Relaxed structures: MgGeO3

In MgGeO3, one Ge atom in 6 was replaced by P, Zn or Se. All runs used one cell of 30 atoms, in which the atoms and the lattice relaxed.

P substituting for Ge in MgGeO3 (Cmcm), 1 in 6, relaxed in r2SCAN:
{"group": "C2/m", "cell": {"a": 9.387, "b": 8.514, "c": 6.938, "beta": 91.32}, "sites": [["Ge", "2c", 0, 0, 0.5], ["Ge", "4g", 0, 0.3325, 0], ["Ge", "4h", 0, 0.3346, 0.5], ["Mg", "4i", 0.2411, 0.5, 0.2248], ["Mg", "8j", 0.2342, 0.1625, 0.2715], ["O", "4i", 0.0759, 0, 0.2415], ["O", "4i", 0.1309, 0.5, 0.5655], ["O", "4i", 0.1313, 0.5, 0.9413], ["O", "8j", 0.086, 0.3322, 0.2499], ["O", "8j", 0.1196, 0.1449, 0.9462], ["O", "8j", 0.132, 0.1661, 0.5602], ["P", "2a", 0, 0, 0]]}

P substituting for Ge in MgGeO3 (Cmcm), 1 in 6, relaxed in PBEsol:
{"group": "C2/m", "cell": {"a": 9.414, "b": 8.539, "c": 6.946, "beta": 91.4}, "sites": [["Ge", "2c", 0, 0, 0.5], ["Ge", "4g", 0, 0.3326, 0], ["Ge", "4h", 0, 0.3344, 0.5], ["Mg", "4i", 0.241, 0.5, 0.2272], ["Mg", "8j", 0.2341, 0.1623, 0.2698], ["O", "4i", 0.0755, 0, 0.2406], ["O", "4i", 0.1319, 0.5, 0.5646], ["O", "4i", 0.1321, 0.5, 0.9416], ["O", "8j", 0.0862, 0.3322, 0.2497], ["O", "8j", 0.1202, 0.1449, 0.9467], ["O", "8j", 0.1329, 0.1662, 0.5599], ["P", "2a", 0, 0, 0]]}

Zn substituting for Ge in MgGeO3 (Cmcm), 1 in 6, spin-polarized, relaxed in r2SCAN:
{"group": "C2/m", "cell": {"a": 9.32, "b": 8.533, "c": 6.947, "beta": 90.29}, "sites": [["Ge", "2c", 0, 0, 0.5], ["Ge", "4g", 0, 0.3356, 0], ["Ge", "4h", 0, 0.334, 0.5], ["Mg", "4i", 0.2393, 0.5, 0.7597], ["Mg", "8j", 0.2396, 0.1663, 0.744], ["O", "4i", 0.0861, 0, 0.743], ["O", "4i", 0.1306, 0.5, 0.4403], ["O", "4i", 0.1314, 0.5, 0.0565], ["O", "8j", 0.0826, 0.3332, 0.7487], ["O", "8j", 0.1307, 0.1672, 0.4391], ["O", "8j", 0.1398, 0.1839, 0.066], ["Zn", "2a", 0, 0, 0]]}

Zn substituting for Ge in MgGeO3 (Cmcm), 1 in 6, spin-polarized, relaxed in PBEsol:
{"group": "C2/m", "cell": {"a": 9.38, "b": 8.548, "c": 6.943, "beta": 90.38}, "sites": [["Ge", "2c", 0, 0, 0.5], ["Ge", "4g", 0, 0.3341, 0], ["Ge", "4h", 0, 0.3342, 0.5], ["Mg", "4i", 0.2406, 0.5, 0.7615], ["Mg", "8j", 0.2399, 0.1665, 0.7487], ["O", "4i", 0.088, 0, 0.7425], ["O", "4i", 0.1309, 0.5, 0.4399], ["O", "4i", 0.1317, 0.5, 0.0567], ["O", "8j", 0.0839, 0.3335, 0.7487], ["O", "8j", 0.1308, 0.1671, 0.4381], ["O", "8j", 0.1389, 0.1819, 0.0653], ["Zn", "2a", 0, 0, 0]]}

Se substituting for Ge in MgGeO3 (Cmcm), 1 in 6, relaxed in r2SCAN:
30
Lattice="4.287 -4.7221 0.0231 -4.287 -4.7221 0.0231 0 0.0342 -7.0037" pbc="T T T"
O -0.066 -3.46 -6.565
O -2.857 -3.522 -6.538
O 2.588 -3.309 -6.547
Mg -1.434 -2.183 -5.434
O -1.441 -5.473 -5.214
O 1.42 -5.477 -5.211
O 0.044 -0.841 -5.187
Mg 1.458 -2.286 -5.119
Mg -0.019 -6.905 -5.034
O -2.842 -3.478 -3.918
O 0.028 -3.481 -3.878
O 2.891 -3.497 -3.918
Ge -4.264 -4.705 -3.479
Ge -1.419 -4.705 -3.479
Ge 1.457 -4.705 -3.479
O 0.028 -5.929 -3.081
O -2.842 -5.932 -3.04
O 2.891 -5.913 -3.041
Mg -0.019 -2.505 -1.925
O 0.044 -8.569 -1.771
Mg 1.458 -7.124 -1.84
O -1.441 -3.937 -1.744
O 1.42 -3.933 -1.748
Mg -1.434 -7.227 -1.524
O 2.588 -6.102 -0.412
O -2.857 -5.889 -0.42
O -0.066 -5.95 -0.393
Se -4.162 -4.722 0.022
Ge -1.35 -4.722 0.022
Ge 1.435 -4.722 0.022

Se substituting for Ge in MgGeO3 (Cmcm), 1 in 6, relaxed in PBEsol:
30
Lattice="4.2864 -4.7208 0.0211 -4.2864 -4.7208 0.0211 0 0.0312 -7.0083" pbc="T T T"
O -2.836 -3.481 -6.553
O -0.04 -3.454 -6.577
O 2.657 -3.335 -6.558
Mg -1.439 -2.218 -5.329
O -1.441 -5.477 -5.225
O 1.421 -5.482 -5.22
Mg 1.451 -2.277 -5.171
O 0.027 -0.837 -5.19
Mg -0.02 -6.915 -5.106
O -2.843 -3.468 -3.92
O 0.012 -3.468 -3.883
O 2.874 -3.48 -3.914
Ge -4.272 -4.705 -3.484
Ge -1.425 -4.705 -3.484
Ge 1.443 -4.705 -3.484
O 0.012 -5.942 -3.084
O 2.874 -5.931 -3.053
O -2.843 -5.942 -3.047
Mg -0.02 -2.495 -1.861
O 0.027 -8.573 -1.778
Mg 1.451 -7.134 -1.796
O -1.441 -3.934 -1.742
O 1.421 -3.929 -1.747
Mg -1.439 -7.193 -1.638
O 2.657 -6.075 -0.409
O -0.04 -5.956 -0.39
O -2.836 -5.93 -0.414
Se -4.213 -4.721 0.021
Ge -1.37 -4.721 0.021
Ge 1.43 -4.721 0.021
